Relaxed structures from a DFT study of Sn on Te's site in CdTe (F-43m)

They can include metastable forms and reference structures, such as a clean host or a free molecule. Learned potentials proposed many of the starting structures, and made any amorphous part.

A periodic cell (Cd27SnTe26, charge -2), relaxed in r2SCAN+rVV10:
54
Lattice="9.7754 0 -9.7754 0 9.7754 -9.7754 9.7754 9.7754 0" pbc="T T T"
Cd 9.918 9.894 -19.353
Te 14.663 14.675 -17.993
Sn 11.452 11.487 -17.863
Te 17.909 17.903 -17.937
Cd 9.824 12.955 -16.364
Cd 16.216 13.039 -16.324
Cd 13.016 16.232 -16.323
Cd 19.516 16.306 -16.277
Cd 16.3 19.514 -16.285
Te 11.406 8.127 -14.676
Te 8.107 11.396 -14.661
Te 14.636 11.36 -14.706
Te 17.905 14.605 -14.683
Te 11.364 14.67 -14.666
Te 14.634 17.875 -14.689
Cd 9.767 9.771 -13.084
Cd 13.034 13.035 -13.106
Cd 16.277 16.259 -13.059
Cd 9.763 3.261 -12.988
Cd 13 6.546 -13.021
Cd 16.313 9.896 -13.032
Cd 9.843 16.345 -13.024
Cd 13.04 19.525 -13.027
Te 4.915 11.402 -11.463
Te 11.434 4.88 -11.413
Te 8.152 8.106 -11.442
Te 14.68 8.171 -11.433
Te 11.398 11.398 -11.432
Te 17.969 11.365 -11.352
Te 14.661 14.613 -11.42
Te 8.163 14.683 -11.425
Te 11.399 17.948 -11.375
Cd 6.572 3.265 -9.777
Cd 3.286 6.536 -9.813
Cd 9.772 6.477 -9.795
Cd 16.295 6.539 -9.786
Cd 6.507 9.758 -9.837
Cd 13.039 9.783 -9.786
Cd 9.776 13.046 -9.783
Cd 3.199 12.92 -9.737
Te 4.915 8.131 -8.171
Te 11.394 8.134 -8.163
Te 8.122 11.397 -8.176
Te 11.406 14.674 -8.155
Te 8.139 4.905 -8.12
Te 14.672 11.399 -8.145
Cd 3.166 9.815 -6.649
Cd 3.268 3.279 -6.51
Cd 6.534 6.561 -6.531
Cd 9.76 9.789 -6.527
Te 4.89 4.921 -4.89
Te 8.148 8.169 -4.863
Te 11.403 11.398 -4.889
Cd 6.527 3.282 -3.275

A periodic cell (Cd27SnTe26), relaxed in r2SCAN+rVV10:
54
Lattice="9.7754 0 -9.7754 0 9.7754 -9.7754 9.7754 9.7754 0" pbc="T T T"
Te 13.911 13.92 -17.954
Te 18.374 18.37 -17.925
Sn 11.844 11.818 -17.371
Cd 16.047 12.888 -16.355
Cd 9.804 6.592 -16.313
Te 14.674 17.755 -14.97
Te 17.768 14.66 -14.942
Te 11.456 8.149 -14.629
Te 8.125 11.466 -14.612
Te 14.699 11.308 -14.445
Te 11.309 14.738 -14.408
Cd 16.252 16.269 -13.156
Cd 9.786 9.805 -13.054
Cd 13.009 13.02 -12.959
Cd 16.361 9.752 -12.869
Cd 9.723 16.392 -12.824
Te 11.224 4.876 -11.596
Te 4.875 11.21 -11.6
Te 8.115 8.1 -11.518
Te 18.04 11.42 -11.365
Te 14.693 14.666 -11.419
Te 11.462 18.033 -11.362
Te 14.653 8.093 -11.289
Te 11.371 11.375 -11.334
Te 8.085 14.664 -11.251
Cd 6.566 3.273 -9.805
Cd 3.288 6.544 -9.811
Cd 9.696 6.496 -9.823
Cd 6.507 9.707 -9.836
Cd 0.685 10.459 -9.774
Cd 13.017 9.785 -9.69
Cd 9.785 13.025 -9.672
Te 11.354 8.068 -8.18
Te 8.066 11.355 -8.173
Te 14.691 11.426 -8.155
Te 8.116 4.902 -8.123
Te 4.957 8.071 -8.145
Te 11.432 14.696 -8.144
Cd 12.855 6.277 -6.582
Cd 9.724 9.733 -6.558
Cd 6.593 0.054 -6.548
Cd 3.407 9.716 -6.496
Cd 13.027 13.03 -6.522
Cd 9.769 3.387 -6.44
Cd 6.541 6.511 -6.449
Te 11.371 11.361 -4.955
Te 4.871 4.873 -4.871
Te 8.143 8.138 -4.818
Cd 13.059 9.581 -3.52
Cd 9.589 13.05 -3.494
Cd 6.475 3.301 -3.204
Cd 3.273 6.497 -3.229
Cd 2.748 2.75 -0.586
Cd 7.103 7.137 -0.172

A periodic cell (Cd27SnTe26, net moment 2 μB), relaxed in r2SCAN+rVV10:
54
Lattice="9.7754 0 -9.7754 0 9.7754 -9.7754 9.7754 9.7754 0" pbc="T T T"
Cd 16.307 16.283 -19.523
Te 17.944 17.947 -17.971
Sn 11.402 11.363 -17.944
Te 14.661 14.642 -17.906
Cd 9.784 6.571 -16.311
Cd 16.309 13.048 -16.266
Cd 13.058 9.957 -16.25
Cd 9.778 13.024 -16.238
Te 11.433 8.175 -14.685
Te 8.138 11.36 -14.65
Te 11.433 14.648 -14.659
Te 17.934 14.704 -14.679
Te 14.662 17.919 -14.672
Te 14.737 11.421 -14.585
Cd 6.517 6.534 -13.033
Cd 12.998 6.517 -13.044
Cd 9.804 9.756 -13.019
Cd 19.521 13.047 -13.05
Cd 13.067 13.055 -13.004
Cd 9.795 16.277 -13.027
Te 17.847 11.407 -11.485
Te 11.389 4.859 -11.401
Te 8.153 8.135 -11.393
Te 14.648 8.092 -11.391
Te 4.898 11.353 -11.425
Te 11.417 11.402 -11.405
Te 8.15 14.642 -11.399
Te 14.659 14.703 -11.379
Te 11.366 17.931 -11.401
Cd 9.762 0.16 -9.823
Cd 9.783 6.519 -9.764
Cd 3.241 6.568 -9.763
Cd 13.05 9.782 -9.781
Cd 3.307 13.035 -9.809
Cd 9.785 13.025 -9.765
Cd 16.294 13.043 -9.797
Cd 6.52 9.754 -9.746
Te 14.671 11.402 -8.153
Te 8.165 4.852 -8.149
Te 4.858 8.178 -8.111
Te 11.406 8.151 -8.149
Te 8.138 11.4 -8.139
Te 11.402 14.665 -8.147
Cd 6.503 6.511 -6.552
Cd 16.3 9.754 -6.551
Cd 13.033 6.534 -6.523
Cd 9.767 9.779 -6.511
Cd 13.029 13.029 -6.524
Te 4.875 4.879 -4.897
Te 8.156 8.092 -4.908
Te 11.393 11.401 -4.889
Cd 6.512 3.285 -3.263
Cd 6.515 9.682 -3.261
Cd 12.998 9.75 -3.269

A periodic cell (Cd27SnTe26, charge +2), relaxed in r2SCAN+rVV10:
54
Lattice="9.7754 0 -9.7754 0 9.7754 -9.7754 9.7754 9.7754 0" pbc="T T T"
Te 17.78 17.678 -17.905
Te 14.585 14.336 -17.813
Sn 12.239 12.432 -17.183
Cd 13.082 16.277 -16.334
Cd 13.296 10.062 -16.044
Te 11.436 8.333 -14.803
Te 8.105 11.385 -14.792
Te 11.55 14.339 -14.822
Te 14.637 17.902 -14.682
Te 17.969 14.74 -14.636
Te 15.057 11.351 -14.301
Cd 9.791 9.856 -13.097
Cd 9.726 16.073 -13.095
Cd 6.526 6.568 -13.034
Cd 13.2 12.933 -12.904
Te 11.254 5.182 -11.681
Te 8.045 8.335 -11.482
Te 8.123 14.437 -11.463
Te 11.453 17.692 -11.544
Te 14.706 8.05 -11.379
Te 11.431 11.358 -11.403
Te 4.664 11.46 -11.372
Te 14.694 14.726 -11.377
Te 18.161 11.46 -11.201
Cd 12.645 3.48 -10.097
Cd 9.685 6.71 -9.905
Cd 6.452 16.045 -9.868
Cd 13.025 9.696 -9.791
Cd 6.413 9.895 -9.785
Cd 16.228 12.993 -9.788
Cd 3.293 6.513 -9.675
Cd 9.805 12.951 -9.741
Te 7.976 5.091 -8.328
Te 11.406 8.06 -8.166
Te 14.618 11.364 -8.191
Te 11.396 14.629 -8.162
Te 4.777 8.313 -8.118
Te 8.154 11.342 -8.132
Cd 9.352 3.545 -6.573
Cd 16.225 9.735 -6.597
Cd 0.103 6.523 -6.502
Cd 6.394 6.639 -6.541
Cd 9.779 9.691 -6.541
Cd 13.011 13.007 -6.545
Cd 6.688 12.956 -6.365
Te 4.861 4.877 -4.96
Te 8.199 8.027 -4.88
Te 11.371 11.359 -4.944
Cd 3.316 6.687 -3.46
Cd 6.379 3.167 -3.332
Cd 12.984 9.77 -3.313
Cd 9.801 13.019 -3.339
Cd 6.84 9.645 -2.974
Cd 9.45 9.169 -0.336

A periodic cell (Cd27SnTe26, charge +2, net moment 2 μB), relaxed in r2SCAN+rVV10:
54
Lattice="9.7754 0 -9.7754 0 9.7754 -9.7754 9.7754 9.7754 0" pbc="T T T"
Te 17.743 17.737 -17.892
Te 14.385 14.372 -17.805
Sn 12.245 12.248 -17.504
Te 11.395 8.23 -14.814
Te 8.251 11.408 -14.825
Te 17.914 14.683 -14.681
Te 14.699 17.906 -14.667
Te 14.745 11.433 -14.486
Te 11.417 14.775 -14.458
Cd 9.797 9.812 -13.093
Cd 6.534 6.522 -13.017
Cd 16.313 9.705 -12.914
Cd 13.036 13.056 -12.917
Cd 9.694 16.349 -12.862
Te 11.313 4.976 -11.577
Te 5.012 11.291 -11.58
Te 8.188 8.165 -11.469
Te 14.56 8.077 -11.399
Te 11.38 11.377 -11.404
Te 17.914 11.462 -11.379
Te 8.074 14.57 -11.372
Te 14.686 14.7 -11.368
Te 11.455 17.951 -11.332
Cd 9.775 6.57 -9.802
Cd 6.588 9.761 -9.796
Cd 12.976 9.762 -9.762
Cd 9.757 12.981 -9.759
Cd 6.465 3.27 -9.728
Cd 3.255 6.482 -9.714
Te 8.152 4.915 -8.198
Te 4.921 8.151 -8.189
Te 14.627 11.374 -8.174
Te 11.389 14.61 -8.168
Te 11.391 8.108 -8.13
Te 8.138 11.364 -8.123
Cd 9.808 16.252 -6.553
Cd 6.527 6.532 -6.522
Cd 9.738 9.714 -6.503
Cd 16.254 9.809 -6.538
Cd 6.57 12.979 -6.453
Cd 13.022 13.01 -6.54
Cd 9.781 3.553 -6.415
Cd 12.985 6.568 -6.432
Cd 3.512 9.773 -6.42
Te 4.882 4.866 -4.953
Te 11.382 11.363 -4.938
Te 8.122 8.11 -4.832
Cd 6.587 3.251 -3.421
Cd 3.239 6.571 -3.43
Cd 9.759 12.995 -3.357
Cd 13 9.756 -3.345
Cd 3.326 3.297 -0.603
Cd 9.326 9.37 -0.289
Cd 6.362 6.391 -0.067

A periodic cell (Cd27SnTe26, charge +4), relaxed in r2SCAN+rVV10 with forces of up to 0.10 eV/Å left:
54
Lattice="9.7754 0 -9.7754 0 9.7754 -9.7754 9.7754 9.7754 0" pbc="T T T"
Te 17.891 17.868 -17.894
Te 14.684 14.646 -17.848
Sn 12.733 12.711 -16.632
Te 11.296 8.138 -14.693
Te 8.104 11.295 -14.683
Te 14.671 11.515 -14.678
Te 11.473 14.621 -14.687
Te 17.947 14.72 -14.63
Te 14.678 17.927 -14.643
Cd 6.513 6.546 -13.033
Cd 9.758 9.785 -12.991
Cd 13.016 13.039 -12.806
Te 11.267 4.873 -11.457
Te 14.549 8.056 -11.49
Te 17.838 11.43 -11.507
Te 8.092 14.545 -11.476
Te 11.435 17.853 -11.462
Te 8.118 8.151 -11.425
Te 4.852 11.31 -11.428
Te 11.377 11.349 -11.39
Te 14.689 14.701 -11.397
Cd 9.744 6.583 -9.805
Cd 13.032 9.742 -9.804
Cd 6.551 9.792 -9.786
Cd 9.76 13.013 -9.803
Cd 16.184 12.957 -9.795
Cd 12.959 16.201 -9.759
Te 8.099 4.856 -8.296
Te 4.863 8.118 -8.265
Te 11.372 8.137 -8.202
Te 8.176 11.348 -8.185
Te 14.605 11.356 -8.183
Te 11.382 14.573 -8.173
Cd 6.418 6.419 -6.639
Cd 16.204 9.775 -6.58
Cd 9.811 16.21 -6.59
Cd 13.024 6.718 -6.532
Cd 9.775 9.74 -6.543
Cd 6.784 13.047 -6.535
Cd 13.016 12.99 -6.546
Cd 9.255 3.64 -6.164
Cd 3.668 9.292 -6.124
Te 8.083 8.049 -5.032
Te 11.377 11.359 -4.956
Te 4.845 4.834 -4.934
Cd 3.143 6.433 -3.369
Cd 9.779 12.969 -3.372
Cd 6.43 3.168 -3.336
Cd 12.972 9.787 -3.343
Cd 9.596 6.609 -3.182
Cd 6.597 9.568 -3.211
Cd 3.635 3.686 -0.514
Cd 9.383 9.411 -0.41
Cd 6.637 6.63 -0.198

A periodic cell (Cd27SnTe26, charge -1, net moment 1 μB), relaxed in r2SCAN+rVV10:
54
Lattice="9.7754 0 -9.7754 0 9.7754 -9.7754 9.7754 9.7754 0" pbc="T T T"
Te 17.931 17.91 -17.97
Sn 11.406 11.317 -17.91
Te 14.655 14.681 -17.921
Cd 6.592 9.801 -16.32
Cd 12.93 9.767 -16.343
Cd 16.234 13.01 -16.292
Cd 19.526 16.299 -16.31
Te 14.635 11.337 -14.693
Te 8.224 11.461 -14.734
Te 17.896 14.634 -14.695
Te 14.705 17.97 -14.676
Te 11.398 8.073 -14.64
Te 11.457 14.715 -14.637
Cd 9.776 9.777 -13.09
Cd 13.073 13.019 -13.069
Cd 16.293 16.287 -13.057
Cd 3.277 9.785 -13.018
Cd 16.281 9.818 -13.042
Cd 6.521 12.971 -13.035
Cd 19.505 13.022 -13.035
Te 11.341 4.906 -11.425
Te 14.666 8.13 -11.42
Te 8.112 8.185 -11.439
Te 11.405 11.397 -11.437
Te 17.93 11.351 -11.41
Te 8.131 14.635 -11.419
Te 14.689 14.634 -11.419
Te 11.427 17.877 -11.44
Te 4.822 11.446 -11.347
Cd 6.574 3.251 -9.794
Cd 3.296 6.521 -9.794
Cd 16.291 6.518 -9.773
Cd 9.735 6.571 -9.799
Cd 0.114 9.814 -9.76
Cd 6.461 9.776 -9.772
Cd 13.047 9.79 -9.8
Cd 9.78 13.03 -9.788
Cd 12.864 3.331 -9.659
Te 8.151 4.911 -8.156
Te 11.404 8.158 -8.162
Te 8.125 11.399 -8.161
Te 14.681 11.402 -8.162
Te 11.406 14.657 -8.165
Te 4.902 8.106 -8.123
Cd 9.965 3.363 -6.637
Cd 6.521 6.503 -6.495
Cd 13.065 6.573 -6.513
Cd 9.762 9.786 -6.523
Cd 13.029 13.031 -6.53
Te 4.892 4.845 -4.875
Te 8.142 8.141 -4.882
Te 11.399 11.396 -4.888
Cd 9.77 6.517 -3.255
Cd 3.254 6.487 -3.24

A periodic cell (Cd27SnTe26, charge +1, net moment 1 μB), relaxed in r2SCAN+rVV10:
54
Lattice="9.7754 0 -9.7754 0 9.7754 -9.7754 9.7754 9.7754 0" pbc="T T T"
Te 13.898 13.899 -17.973
Te 18.383 18.374 -17.931
Sn 11.89 11.805 -17.356
Te 17.759 14.681 -14.963
Te 14.669 17.757 -14.978
Te 11.415 8.096 -14.574
Te 8.111 11.392 -14.581
Te 14.76 11.359 -14.412
Te 11.374 14.709 -14.437
Cd 16.248 16.273 -13.171
Cd 9.778 9.766 -12.982
Cd 13.025 13.005 -12.905
Cd 9.739 16.371 -12.86
Te 11.212 4.877 -11.624
Te 4.851 11.236 -11.609
Te 8.07 8.089 -11.483
Te 18.029 11.448 -11.403
Te 14.691 14.698 -11.408
Te 11.451 18.043 -11.383
Te 14.665 8.086 -11.289
Te 11.372 11.368 -11.324
Te 8.111 14.657 -11.276
Cd 10.385 0.669 -9.783
Cd 6.55 3.274 -9.82
Cd 9.716 6.504 -9.842
Cd 3.267 6.565 -9.808
Cd 6.479 9.747 -9.836
Cd 13.032 9.785 -9.692
Cd 9.788 13.027 -9.673
Te 11.352 8.076 -8.196
Te 8.07 11.356 -8.182
Te 14.694 11.435 -8.164
Te 11.444 14.69 -8.154
Te 8.159 4.87 -8.137
Te 4.883 8.154 -8.123
Cd 6.573 0.039 -6.581
Cd 12.874 6.305 -6.623
Cd 0.035 6.577 -6.572
Cd 9.736 9.745 -6.564
Cd 6.297 12.906 -6.613
Cd 6.537 6.539 -6.501
Cd 13.028 13.028 -6.525
Cd 9.658 3.418 -6.281
Cd 3.435 9.671 -6.244
Te 11.375 11.366 -4.963
Te 4.898 4.877 -4.909
Te 8.16 8.121 -4.846
Cd 13.059 9.589 -3.535
Cd 9.585 13.062 -3.539
Cd 6.47 3.319 -3.207
Cd 3.32 6.461 -3.218
Cd 6.616 9.706 -3.096
Cd 2.699 2.75 -0.613
Cd 7.139 7.14 -0.205

A periodic cell (Cd27SnTe26, charge +3, net moment 1 μB), relaxed in r2SCAN+rVV10:
54
Lattice="9.7754 0 -9.7754 0 9.7754 -9.7754 9.7754 9.7754 0" pbc="T T T"
Te 14.706 14.676 -17.898
Te 17.872 17.856 -17.913
Sn 12.732 12.718 -16.615
Te 11.326 8.123 -14.69
Te 8.118 11.312 -14.687
Te 14.691 11.469 -14.649
Te 11.43 14.678 -14.636
Te 17.946 14.704 -14.646
Te 14.682 17.932 -14.649
Cd 6.517 6.538 -13.04
Cd 9.769 9.774 -13.009
Cd 13.021 13.045 -12.865
Te 11.31 4.867 -11.453
Te 14.569 8.08 -11.472
Te 17.839 11.425 -11.501
Te 8.096 14.561 -11.467
Te 11.418 17.856 -11.466
Te 8.131 8.141 -11.425
Te 4.868 11.312 -11.441
Te 11.381 11.36 -11.401
Te 14.685 14.696 -11.401
Cd 9.755 6.553 -9.807
Cd 13.016 9.742 -9.799
Cd 6.547 9.778 -9.79
Cd 9.757 13.016 -9.806
Cd 16.205 12.976 -9.79
Cd 12.971 16.226 -9.77
Te 8.106 4.861 -8.262
Te 4.87 8.113 -8.244
Te 11.376 8.12 -8.188
Te 8.16 11.361 -8.181
Te 14.609 11.362 -8.184
Te 11.383 14.591 -8.177
Cd 6.444 6.446 -6.601
Cd 16.226 9.781 -6.58
Cd 9.802 16.233 -6.586
Cd 13.039 6.667 -6.523
Cd 9.764 9.74 -6.55
Cd 6.711 13.047 -6.53
Cd 13.012 12.998 -6.547
Cd 9.402 3.541 -6.256
Cd 3.518 9.453 -6.278
Te 8.091 8.074 -4.999
Te 11.373 11.362 -4.952
Te 4.852 4.835 -4.936
Cd 9.78 12.982 -3.351
Cd 6.45 3.188 -3.33
Cd 3.192 6.451 -3.344
Cd 6.546 9.612 -3.25
Cd 12.974 9.782 -3.333
Cd 9.618 6.559 -3.223
Cd 3.524 3.533 -0.367
Cd 9.392 9.422 -0.391
Cd 6.568 6.56 -0.168

A periodic cell (Cd27SnTe26, charge +4), relaxed in r2SCAN+rVV10:
54
Lattice="9.7754 0 -9.7754 0 9.7754 -9.7754 9.7754 9.7754 0" pbc="T T T"
Te 14.711 14.658 -17.83
Te 17.93 17.818 -17.845
Cd 13.273 16.49 -16.069
Te 11.329 8.046 -14.67
Te 14.674 11.37 -14.658
Te 17.926 14.598 -14.661
Te 8.124 11.276 -14.634
Te 11.504 14.655 -14.626
Te 14.819 18.04 -14.508
Cd 9.878 9.783 -13.018
Cd 6.507 12.952 -13.031
Cd 9.754 16.248 -12.971
Cd 16.302 16.162 -13.027
Cd 13.065 12.904 -12.946
Te 8.006 8.259 -11.545
Te 11.32 4.877 -11.447
Te 14.701 8.008 -11.446
Te 4.9 11.275 -11.421
Te 17.918 11.37 -11.418
Te 8.146 14.549 -11.408
Te 14.67 14.595 -11.404
Te 11.477 17.81 -11.409
Te 11.43 11.316 -11.336
Cd 9.562 6.704 -9.995
Cd 13.116 9.645 -9.851
Cd 16.217 12.903 -9.795
Cd 9.779 12.972 -9.773
Cd 6.596 16.255 -9.795
Cd 6.531 9.786 -9.677
Cd 13.003 16.137 -9.749
Te 8.117 4.87 -8.232
Te 4.882 8.04 -8.228
Te 14.602 11.313 -8.168
Sn 11.41 4.884 -8.135
Te 11.411 7.957 -8.148
Te 8.215 11.315 -8.125
Te 11.408 14.538 -8.145
Cd 16.289 9.786 -6.613
Cd 6.446 6.473 -6.51
Cd 6.609 12.907 -6.491
Cd 13.036 12.968 -6.518
Cd 9.812 16.139 -6.545
Cd 9.706 9.64 -6.448
Cd 3.618 9.321 -6.165
Cd 9.251 3.671 -5.976
Te 11.382 11.311 -4.959
Te 4.885 4.778 -4.896
Te 8.108 8.007 -4.863
Cd 3.275 6.477 -3.334
Cd 6.522 9.717 -3.262
Cd 12.933 9.783 -3.269
Cd 9.762 12.907 -3.343
Cd 3.788 3.675 -0.52
Cd 9.425 9.322 -0.356

A periodic cell (Cd27SnTe26, charge +4), relaxed in r2SCAN+rVV10:
54
Lattice="9.7754 0 -9.7754 0 9.7754 -9.7754 9.7754 9.7754 0" pbc="T T T"
Te 14.609 14.66 -17.828
Te 17.88 17.901 -17.812
Te 11.289 8.162 -14.689
Te 17.856 14.704 -14.666
Te 14.688 17.926 -14.671
Te 8.128 11.406 -14.599
Te 14.667 11.527 -14.624
Te 11.478 14.777 -14.519
Cd 6.483 6.547 -13.024
Cd 12.922 6.628 -12.991
Cd 9.805 9.841 -12.957
Cd 16.22 9.9 -12.922
Cd 12.991 13.027 -12.914
Te 11.226 4.956 -11.465
Te 8.144 8.143 -11.449
Te 14.639 8.155 -11.388
Te 4.873 11.362 -11.37
Te 17.904 11.543 -11.378
Te 14.703 14.651 -11.406
Te 11.414 11.388 -11.338
Te 11.56 17.994 -11.274
Te 8.146 14.718 -11.246
Cd 6.766 9.836 -9.772
Cd 6.452 3.281 -9.674
Cd 9.755 6.643 -9.724
Cd 16.197 6.574 -9.674
Cd 13.049 9.777 -9.736
Cd 9.818 13.023 -9.744
Cd 13.052 16.063 -9.706
Sn 2.999 10.167 -9.336
Te 4.93 8.145 -8.214
Te 8.113 4.956 -8.142
Te 11.394 8.182 -8.127
Te 8.195 11.439 -8.082
Te 14.64 11.405 -8.116
Te 11.406 14.601 -8.069
Cd 6.482 0.081 -6.497
Cd 3.326 3.267 -6.467
Cd 12.997 6.618 -6.507
Cd 9.806 9.784 -6.497
Cd 6.556 13.059 -6.535
Cd 9.765 16.218 -6.527
Cd 6.659 6.46 -6.277
Cd 9.444 3.713 -6.073
Cd 3.7 9.369 -5.971
Te 11.386 11.448 -4.905
Te 4.827 4.942 -4.792
Te 8.139 8.285 -4.774
Cd 13.037 9.82 -3.439
Cd 9.724 13.051 -3.369
Cd 6.652 3.449 -3.288
Cd 9.65 6.507 -3.241
Cd 3.581 3.836 -0.452
Cd 9.255 9.403 -0.367

A periodic cell (Cd27SnTe26, charge +3, net moment 1 μB), relaxed in r2SCAN+rVV10:
54
Lattice="9.7754 0 -9.7754 0 9.7754 -9.7754 9.7754 9.7754 0" pbc="T T T"
Te 14.725 14.723 -17.882
Te 17.869 17.852 -17.905
Sn 12.738 12.796 -16.693
Te 11.322 8.108 -14.687
Te 8.12 11.318 -14.676
Te 14.671 11.465 -14.691
Te 11.421 14.691 -14.65
Te 17.963 14.685 -14.636
Te 14.703 17.943 -14.611
Cd 6.538 6.516 -13.026
Cd 9.777 9.773 -13.005
Cd 13.012 13.039 -12.9
Te 14.572 8.101 -11.488
Te 17.846 11.42 -11.495
Te 8.099 14.573 -11.474
Te 11.413 17.856 -11.47
Te 11.331 4.857 -11.439
Te 8.146 8.134 -11.419
Te 4.872 11.333 -11.419
Te 11.386 11.365 -11.405
Te 14.68 14.673 -11.411
Cd 9.768 6.537 -9.803
Cd 13.011 9.74 -9.8
Cd 6.554 9.773 -9.798
Cd 9.75 13.013 -9.815
Cd 16.196 12.956 -9.792
Cd 12.955 16.199 -9.795
Te 8.085 4.863 -8.275
Te 4.856 8.102 -8.28
Te 11.377 8.122 -8.184
Te 14.607 11.349 -8.178
Te 8.158 11.36 -8.185
Te 11.382 14.575 -8.182
Cd 6.425 6.45 -6.618
Cd 16.228 9.781 -6.566
Cd 9.802 16.216 -6.59
Cd 13.049 6.71 -6.495
Cd 9.759 9.74 -6.549
Cd 13.009 12.987 -6.544
Cd 6.712 13.056 -6.541
Cd 9.367 3.574 -6.242
Cd 3.572 9.38 -6.237
Te 8.07 8.08 -5.009
Te 4.847 4.835 -4.941
Te 11.38 11.348 -4.947
Cd 6.442 3.198 -3.323
Cd 3.197 6.444 -3.331
Cd 6.533 9.653 -3.278
Cd 12.988 9.795 -3.306
Cd 9.801 12.972 -3.334
Cd 9.612 6.575 -3.241
Cd 9.395 9.418 -0.381
Cd 3.473 3.478 -0.276
Cd 6.579 6.592 -0.199

A periodic cell (Cd27SnTe26, charge +3, net moment 1 μB), relaxed in r2SCAN+rVV10:
54
Lattice="9.7754 0 -9.7754 0 9.7754 -9.7754 9.7754 9.7754 0" pbc="T T T"
Te 17.956 17.908 -17.89
Te 14.732 14.635 -17.835
Te 17.907 14.715 -14.713
Te 14.663 17.894 -14.683
Te 11.39 8.081 -14.627
Te 8.154 11.252 -14.65
Te 11.508 14.633 -14.63
Te 14.779 11.43 -14.544
Cd 16.282 16.299 -13.056
Cd 6.576 12.937 -13.022
Cd 9.823 16.229 -12.979
Cd 9.827 9.744 -12.95
Cd 13.031 12.976 -12.934
Te 17.865 11.518 -11.456
Te 11.395 4.839 -11.446
Te 8.136 8.098 -11.42
Te 4.93 11.264 -11.442
Te 11.423 11.347 -11.355
Te 8.17 14.585 -11.41
Te 14.614 14.726 -11.427
Te 11.435 17.913 -11.416
Te 14.693 8.048 -11.327
Cd 9.782 6.587 -9.772
Cd 13.045 9.727 -9.765
Cd 9.79 12.997 -9.768
Cd 16.065 13.059 -9.774
Cd 6.596 9.75 -9.741
Cd 6.622 16.23 -9.737
Cd 12.964 16.266 -9.742
Sn 10.059 2.8 -9.489
Te 8.094 4.853 -8.162
Te 4.893 8.107 -8.187
Te 11.417 8.105 -8.14
Te 8.196 11.346 -8.142
Te 14.637 11.346 -8.133
Te 11.415 14.594 -8.148
Cd 16.255 9.736 -6.55
Cd 9.837 16.254 -6.567
Cd 13.045 6.532 -6.535
Cd 9.783 9.724 -6.52
Cd 6.621 12.961 -6.516
Cd 13.031 13.003 -6.522
Cd 6.422 6.543 -6.425
Cd 9.429 3.575 -6.055
Cd 3.676 9.422 -6.092
Te 4.919 4.771 -4.868
Te 8.212 8.049 -4.879
Te 11.412 11.348 -4.927
Cd 9.78 13.049 -3.474
Cd 3.377 6.516 -3.321
Cd 6.506 9.566 -3.272
Cd 13.019 9.744 -3.325
Cd 3.762 3.584 -0.373
Cd 9.69 9.62 -0.104

A periodic cell (Cd27SnTe26, charge +2), relaxed in r2SCAN+rVV10:
54
Lattice="9.7754 0 -9.7754 0 9.7754 -9.7754 9.7754 9.7754 0" pbc="T T T"
Te 14.78 14.569 -17.851
Te 18.071 17.894 -17.87
Cd 6.603 9.795 -16.323
Sn 10.886 11.879 -16.28
Cd 13.036 16.214 -16.336
Cd 12.991 9.89 -15.838
Te 11.317 14.42 -14.914
Te 8.425 11.363 -14.793
Te 14.698 17.886 -14.771
Te 17.963 14.693 -14.618
Te 11.434 8.003 -14.458
Te 14.815 11.482 -14.45
Cd 6.722 13.076 -13.187
Cd 6.516 6.569 -13.05
Cd 12.992 13.134 -13.005
Cd 9.761 9.698 -12.909
Cd 13.079 6.413 -12.843
Te 5.055 11.33 -11.602
Te 11.427 17.806 -11.608
Te 11.466 11.36 -11.415
Te 8.229 14.588 -11.378
Te 14.593 14.793 -11.415
Te 8.076 8.128 -11.326
Te 14.723 8.067 -11.268
Te 17.883 11.573 -11.33
Te 11.315 4.799 -11.2
Cd 9.879 12.971 -9.752
Cd 3.221 6.612 -9.712
Cd 6.495 9.806 -9.692
Cd 13.066 9.787 -9.728
Cd 6.647 16.24 -9.696
Cd 6.362 3.559 -9.627
Cd 9.616 6.57 -9.594
Cd 9.668 2.739 -8.951
Te 11.436 8.119 -8.132
Te 4.63 8.418 -8.072
Te 8.211 11.362 -8.138
Te 14.726 11.405 -8.137
Te 11.47 14.628 -8.14
Te 8.06 4.976 -7.899
Cd 3.326 3.253 -6.501
Cd 0.14 6.452 -6.458
Cd 6.26 6.737 -6.501
Cd 9.809 9.737 -6.502
Cd 6.674 12.964 -6.443
Te 8.123 8.136 -4.888
Te 11.421 11.402 -4.919
Te 4.896 4.885 -4.837
Cd 9.706 6.362 -3.408
Cd 13.067 9.758 -3.386
Cd 0.081 3.277 -3.309
Cd 6.525 9.675 -3.158
Cd 3.764 3.517 -0.397
Cd 9.51 9.426 -0.431
